Relaxed structures: Cd2HgZnTe4

In Cd2HgZnTe4, one Te atom in 16 (next to 2 Cd and 2 Hg) was replaced by Se, Sb or Bi. All runs used one cell of 32 atoms, in which the atoms and the lattice relaxed.

Se substituting for Te (next to 2 Cd and 2 Hg) in Cd2HgZnTe4 (Amm2), 1 in 16, relaxed in r2SCAN:
{"group": "Cmm2", "cell": {"a": 9.105, "b": 18.175, "c": 12.827}, "sites": [["Cd", "4e", 0, 0.1223, 0.2531], ["Cd", "4e", 0, 0.1279, 0.751], ["Cd", "4e", 0, 0.3759, 0.2492], ["Cd", "4e", 0, 0.3805, 0.7428], ["Hg", "4c", 0.25, 0.25, 0.9958], ["Hg", "4d", 0.2438, 0.5, 0.5036], ["Se", "2b", 0, 0.5, 0.6241], ["Te", "2a", 0, 0, 0.1153], ["Te", "2a", 0, 0, 0.6274], ["Te", "2b", 0, 0.5, 0.1149], ["Te", "4e", 0, 0.2484, 0.1258], ["Te", "4e", 0, 0.2519, 0.6157], ["Te", "8f", 0.2472, 0.3815, 0.8779], ["Te", "8f", 0.2481, 0.3701, 0.3822], ["Zn", "4c", 0.25, 0.25, 0.5016], ["Zn", "4d", 0.2495, 0, 0.0005]]}

Se substituting for Te (next to 2 Cd and 2 Hg) in Cd2HgZnTe4 (Amm2), 1 in 16, relaxed in PBEsol:
{"group": "Cmm2", "cell": {"a": 9.034, "b": 18.001, "c": 12.688}, "sites": [["Cd", "4e", 0, 0.1222, 0.2533], ["Cd", "4e", 0, 0.128, 0.751], ["Cd", "4e", 0, 0.3759, 0.2492], ["Cd", "4e", 0, 0.3803, 0.743], ["Hg", "4c", 0.25, 0.25, 0.9962], ["Hg", "4d", 0.2435, 0.5, 0.5039], ["Se", "2b", 0, 0.5, 0.6241], ["Te", "2a", 0, 0, 0.1153], ["Te", "2a", 0, 0, 0.6274], ["Te", "2b", 0, 0.5, 0.1147], ["Te", "4e", 0, 0.2483, 0.1258], ["Te", "4e", 0, 0.2519, 0.6156], ["Te", "8f", 0.2473, 0.3813, 0.8776], ["Te", "8f", 0.248, 0.3702, 0.3819], ["Zn", "4c", 0.25, 0.25, 0.5016], ["Zn", "4d", 0.2495, 0, 0.0006]]}

Sb substituting for Te (next to 2 Cd and 2 Hg) in Cd2HgZnTe4 (Amm2), 1 in 16, relaxed in r2SCAN:
{"group": "Cmm2", "cell": {"a": 8.998, "b": 18.291, "c": 13.014}, "sites": [["Cd", "4e", 0, 0.1229, 0.2479], ["Cd", "4e", 0, 0.124, 0.7485], ["Cd", "4e", 0, 0.3713, 0.7478], ["Cd", "4e", 0, 0.3765, 0.2499], ["Hg", "4c", 0.25, 0.25, 0.9976], ["Hg", "4d", 0.2289, 0.5, 0.4999], ["Sb", "2b", 0, 0.5, 0.6385], ["Te", "2a", 0, 0, 0.1141], ["Te", "2a", 0, 0, 0.6203], ["Te", "2b", 0, 0.5, 0.1157], ["Te", "4e", 0, 0.2477, 0.615], ["Te", "4e", 0, 0.2502, 0.1273], ["Te", "8f", 0.2491, 0.1301, 0.3806], ["Te", "8f", 0.2496, 0.1199, 0.8809], ["Zn", "4c", 0.25, 0.25, 0.4995], ["Zn", "4d", 0.2488, 0.5, 0.9993]]}

Sb substituting for Te (next to 2 Cd and 2 Hg) in Cd2HgZnTe4 (Amm2), 1 in 16, relaxed in PBEsol:
{"group": "Cmm2", "cell": {"a": 8.982, "b": 18.09, "c": 12.808}, "sites": [["Cd", "4e", 0, 0.1228, 0.2485], ["Cd", "4e", 0, 0.1238, 0.7485], ["Cd", "4e", 0, 0.3712, 0.748], ["Cd", "4e", 0, 0.377, 0.2508], ["Hg", "4c", 0.25, 0.25, 0.9985], ["Hg", "4d", 0.2311, 0.5, 0.5018], ["Sb", "2b", 0, 0.5, 0.6376], ["Te", "2a", 0, 0, 0.1138], ["Te", "2a", 0, 0, 0.6198], ["Te", "2b", 0, 0.5, 0.1153], ["Te", "4e", 0, 0.2478, 0.6145], ["Te", "4e", 0, 0.2504, 0.1272], ["Te", "8f", 0.2489, 0.1296, 0.38], ["Te", "8f", 0.2497, 0.1202, 0.8802], ["Zn", "4c", 0.25, 0.25, 0.4992], ["Zn", "4d", 0.2489, 0.5, 0.9992]]}

Bi substituting for Te (next to 2 Cd and 2 Hg) in Cd2HgZnTe4 (Amm2), 1 in 16, relaxed in r2SCAN:
{"group": "Cmm2", "cell": {"a": 8.992, "b": 18.349, "c": 13.049}, "sites": [["Bi", "2b", 0, 0.5, 0.646], ["Cd", "4e", 0, 0.123, 0.247], ["Cd", "4e", 0, 0.1231, 0.7479], ["Cd", "4e", 0, 0.3652, 0.7515], ["Cd", "4e", 0, 0.3765, 0.2493], ["Hg", "4c", 0.25, 0.25, 0.9986], ["Hg", "4d", 0.2283, 0.5, 0.4972], ["Te", "2a", 0, 0, 0.1139], ["Te", "2a", 0, 0, 0.6191], ["Te", "2b", 0, 0.5, 0.1156], ["Te", "4e", 0, 0.2461, 0.6137], ["Te", "4e", 0, 0.2504, 0.1275], ["Te", "8f", 0.2483, 0.1202, 0.8817], ["Te", "8f", 0.2491, 0.1304, 0.3796], ["Zn", "4c", 0.25, 0.25, 0.498], ["Zn", "4d", 0.2485, 0.5, 0.9992]]}

Bi substituting for Te (next to 2 Cd and 2 Hg) in Cd2HgZnTe4 (Amm2), 1 in 16, relaxed in PBEsol:
{"group": "Cmm2", "cell": {"a": 8.913, "b": 18.191, "c": 12.904}, "sites": [["Bi", "2b", 0, 0.5, 0.6465], ["Cd", "4e", 0, 0.1227, 0.2468], ["Cd", "4e", 0, 0.1232, 0.7479], ["Cd", "4e", 0, 0.3649, 0.7515], ["Cd", "4e", 0, 0.377, 0.2494], ["Hg", "4c", 0.25, 0.25, 0.9993], ["Hg", "4d", 0.2304, 0.5, 0.4974], ["Te", "2a", 0, 0, 0.1135], ["Te", "2a", 0, 0, 0.6195], ["Te", "2b", 0, 0.5, 0.1154], ["Te", "4e", 0, 0.246, 0.6135], ["Te", "4e", 0, 0.2506, 0.1282], ["Te", "8f", 0.2483, 0.1205, 0.8814], ["Te", "8f", 0.249, 0.1301, 0.3796], ["Zn", "4c", 0.25, 0.25, 0.4978], ["Zn", "4d", 0.2484, 0.5, 0.9987]]}
